Crystal record: Sc2B2SbP3 (Fmm2)

Sc2B2SbP3 was built from AlBN2 (P-4m2; itself made from BN by substitution) by replacing N by Sb, then replacing 75% of the Sb by P in an ordered pattern, then replacing Al by Sc.

How was it computed?
We optimised the atoms and lattice with plane-wave PBEsol in VASP, keeping the symmetry. We then ran r2SCAN (VASP) on the result. For comparison we relaxed it with the machine-learned potential PET-OMat-S.

Computing times, on virtual CPUs of a shared server
Method | k-points | One run
PBEsol (VASP) | 7×7×7 | 3.7 min on 1 CPU
r2SCAN (VASP) | 7×7×7 | 4.6 min on 2 CPUs
PET-OMat-S | n/a | under 1 s on 1 CPU
One run is the wall time to compute the 8-atom cell from scratch, at fixed geometry with those k-points, plus any analysis of its bands, orbitals and charges, which differs between methods.

The cell's proportions changed by 33% as it relaxed. A machine-learned potential finds that this structure, once disturbed, distorts and gains at least 229 meV per atom. The density of states is a broadened average over interpolated bands, and can be 20% or more from the value at the Fermi level itself. The formation energy's elemental references include orthorhombic P.

Where are the atoms?
The crystal is orthorhombic (Fmm2). Its primitive cell in POSCAR format:
Sc2B2SbP3
1.0
3.5198 3.1978 0
3.5198 -3.1978 0
0 3.1978 -6.448
B P Sb Sc
2 3 1 2
Direct
0.7137 0.7302 0.5165
0.2698 0.2863 0.5165
0.4068 0.0932 0.6864
0.9068 0.5932 0.6864
0.5874 0.4126 0.3253
0.0885 0.9115 0.323
0.0022 0.9978 0.973
0.5247 0.4753 0.973

What is known of its stability?
At 0 K, PET-OMat-S finds it unstable against strain.

What does the calculation predict?
Property | PBEsol | PET-OMat-S | r2SCAN
Formation energy (eV/atom) | −0.186 | −0.187 | n/a
Volume per atom (Å³) | 18.14 | 18.66 | n/a
Density of states at E_F (states/eV per atom) | 0.61 | n/a | 0.54

It has no band gap in PBEsol, and the states at the Fermi level are mainly Sc d.